Tetragonal HfZr4N5 from first principles

The starting structure is that of ZrN (Fm-3m), with 1/5 of the Zr replaced by Hf in one ordered arrangement.

We optimised the atoms and lattice with plane-wave r2SCAN in VASP, keeping the symmetry. For comparison we relaxed it with the machine-learned potential PET-OMat-S.

Computing times, on virtual CPUs of a shared Intel Xeon server
Method | k-points | One run
r2SCAN (VASP) | 9×9×9 | 3.7 min on 2 CPUs
revTPSS (VASP) | 9×9×9 | 3.2 min on 4 CPUs
PET-OMat-S | n/a | under 1 s on 1 CPU
One run is the wall time to compute the 10-atom cell from scratch, at fixed geometry with those k-points, plus any analysis of its bands, orbitals and charges, which differs between methods.

The density of states is a broadened average over interpolated bands, and can be 20% or more from the value at the Fermi level itself.

Formation energy (eV/atom): r2SCAN gives −1.992, PET-OMat-S gives −1.815
Bulk modulus (GPa): PET-OMat-S gives 240
Density of states within 0.4 eV of E_F (states/eV per atom): r2SCAN gives 0.31

At 0 K, PET-OMat-S finds no imaginary vibration in a supercell of 40 atoms.

The crystal is tetragonal, I4/mmm (No. 139), with a = 3.232 Å, c = 22.878 Å. Its sites are N 4e (0, 0, 0.2991), 4e (0, 0, 0.0978), 2b (0, 0, 1/2); Zr 4e (0, 0, 0.3994), 4e (0, 0, 0.1991); Hf 2a (0, 0, 0).